Relaxed structures: Sr2TiNbO6

The amount of Y in Sr2TiNbO6 was varied, by putting it in place of one Sr atom in cells of 40 and 20 atoms. In each cell the atoms and the lattice relaxed.

Y substituting for Sr in Sr2TiNbO6 (I4/m), 12.5% Y, relaxed in PBEsol (Quantum ESPRESSO):
{"group": "I-4", "cell": {"a": 7.844, "c": 15.911}, "sites": [["Nb", "8g", 0.2492, 0.2496, 0.3751], ["O", "8g", 0.0017, 0.7099, 0.8784], ["O", "8g", 0.0017, 0.1964, 0.619], ["O", "8g", 0.0018, 0.7112, 0.3719], ["O", "8g", 0.0019, 0.2139, 0.1233], ["O", "8g", 0.239, 0.7608, 0.4991], ["O", "8g", 0.2436, 0.2562, 0.7491], ["Sr", "2a", 0, 0, 0], ["Sr", "2c", 0, 0.5, 0.25], ["Sr", "2d", 0, 0.5, 0.75], ["Sr", "4e", 0, 0, 0.2502], ["Sr", "4f", 0, 0.5, 0.0021], ["Ti", "8g", 0.2486, 0.7509, 0.3753], ["Y", "2b", 0, 0, 0.5]]}

Y substituting for Sr in Sr2TiNbO6 (I4/m), 25% Y, relaxed in PBEsol (Quantum ESPRESSO):
20
Lattice="-0.0218 5.5537 -0.0135 5.5492 -0.0218 -0.0002 0.0002 0.0195 -7.9085" pbc="T T T"
Ti 5.547 0 -7.884
O 3.949 1.168 -7.871
Nb 2.762 2.788 -7.895
O 1.574 4.406 -7.899
O 4.442 3.884 -7.502
Sr 2.752 0.02 -5.929
O 0.158 0.322 -5.934
Y 0.116 2.643 -5.902
O 2.436 2.625 -5.91
O 3.899 4.372 -4.157
O 4.368 1.679 -4.075
O 1.083 3.924 -4.062
Ti 2.735 2.796 -3.953
Nb 5.514 0.002 -3.941
O 1.559 1.225 -3.735
Sr 5.516 2.781 -1.992
O 2.912 2.928 -1.981
O 5.355 5.388 -1.954
Sr 2.755 0.001 -1.941
O 1.133 1.607 -0.142
